Crystal record: Ba3Al2Bi4 (C2/m)

This crystal was modelled from Ba3Sc2Bi4 (C2/m) by replacing Sc by Al.

The geometry is from r2SCAN (VASP, 520 eV cutoff) under symmetry constraints. Values from PBEsol (VASP) and the machine-learned potential SevenNet-l3i5 follow a separate relaxation.

Computing times, on virtual CPUs of a shared Intel Xeon server
Method | k-points | One run
r2SCAN (VASP) | 7×7×7 | not given
r2SCAN (GPAW) | 7×7×7 | 16 min on 8 CPUs
PBEsol (VASP) | 7×7×7 | not given
MS0 (VASP) | 7×7×7 | not given
HSE06 (VASP) | 4×4×4 | not given
SevenNet-l3i5 | n/a | under 1 s on 1 CPU
One run is the wall time to compute the 9-atom cell from scratch, at fixed geometry with those k-points, plus any analysis of its bands, orbitals and charges, which differs between methods.

The density of states is a broadened average over interpolated bands, and can be 20% or more from the value at the Fermi level itself.

The crystal is monoclinic (C2/m). Its primitive cell in extended XYZ format, in Å:
9
Lattice="0 -4.7083 0 -4.1504 2.3541 -6.7452 6.4853 2.3541 -6.4918" pbc="T T T"
Al 2.144 -2.354 -2.439
Al 0.191 2.354 -10.798
Ba 0 0 0
Ba 2.505 0 -8.243
Ba -0.17 0 -4.994
Bi 3.005 -2.354 -5.171
Bi -0.67 2.354 -8.066
Bi -0.56 -2.354 -2.499
Bi 2.895 2.354 -10.738

At 0 K, SevenNet-l3i5 finds a vibration that is very soft or unstable.

Property | r2SCAN | PBEsol | SevenNet-l3i5
Formation energy (eV/atom) | −0.733 | −0.596 | −0.599
Volume per atom (Å³) | 36.98 | 34.86 | 37.76
Bulk modulus (GPa) | n/a | n/a | 30
Density of states within 0.4 eV of E_F (states/eV per atom) | 0.14 | 0.25 | n/a

It has no band gap in r2SCAN.